Crystal record: Na2Te5 (C2/m)

Na2Te5 was built from Rb2Te5 (C2/m) by replacing Rb by Na.

How was it computed?
VASP relaxed the cell in HSE06, with PBE PAW potentials (Na_pv, Te_GW), a 450 eV cutoff, Gaussian smearing of 0.1 eV, 25% exact exchange screened at 0.2 1/Å, and energies, forces and stresses corrected to twice the k-points along each axis by r2SCAN's change. That geometry also served for SCAN (GPAW). A copy was also relaxed with r2SCAN (VASP) and the machine-learned potential PET-MAD-S 1.6.

Computing times, on virtual CPUs of a shared Intel Xeon server
Method | k-points | One run
HSE06 (VASP) | 3×3×4 | not given
r2SCAN (VASP) | 5×5×7 | not given
SCAN (GPAW) | 5×5×7 | 4.6 min on 4 CPUs
HSE12s (VASP) | 3×3×4 | not given
PET-MAD-S 1.6 | n/a | under 1 s on 1 CPU
One run is the wall time to compute the 7-atom cell from scratch, at fixed geometry with those k-points, plus any analysis of its bands, orbitals and charges, which differs between methods. Semilocal runs correct the energies, forces and stresses of HSE06 (VASP) for a coarse k-mesh, and a single run's time leaves them out.

Spin-orbit coupling is left out of the properties listed below, though the crystal holds Te. The HSE06 k-mesh is coarse, which can put its gap about 0.05 eV off.

Where are the atoms?
Monoclinic, C2/m (No. 12), with a = 10.033 Å, b = 8.789 Å, c = 5.829 Å, β = 112.1°
Na 4i (0.3112, 0, 0.633)
Te 2a (0, 0, 0), 8j (0.4041, 0.253, 0.256)

What does the calculation predict?
Property | Method and value
Band gap (eV) | HSE06 gives 0.49, r2SCAN gives 0.12, SCAN gives 0.08
Formation energy (eV/atom) | HSE06 gives −0.435, r2SCAN gives −0.468, PET-MAD-S 1.6 gives −0.490
Volume per atom (Å³) | HSE06 gives 34.01, r2SCAN gives 34.13, PET-MAD-S 1.6 gives 33.50
Highest phonon at Γ (cm⁻¹) | PET-MAD-S 1.6 gives 162

In HSE06 the valence edge is mainly Te p; the conduction edge is mainly Te p. MS1 in the program VASP has no result, as its relaxation didn't settle in 14 steps.

What is known of its stability?
At 0 K, PBEsol in the program VASP finds no imaginary vibration at the zone centre, though PET-MAD-S 1.6 finds almost no stiffness against one strain.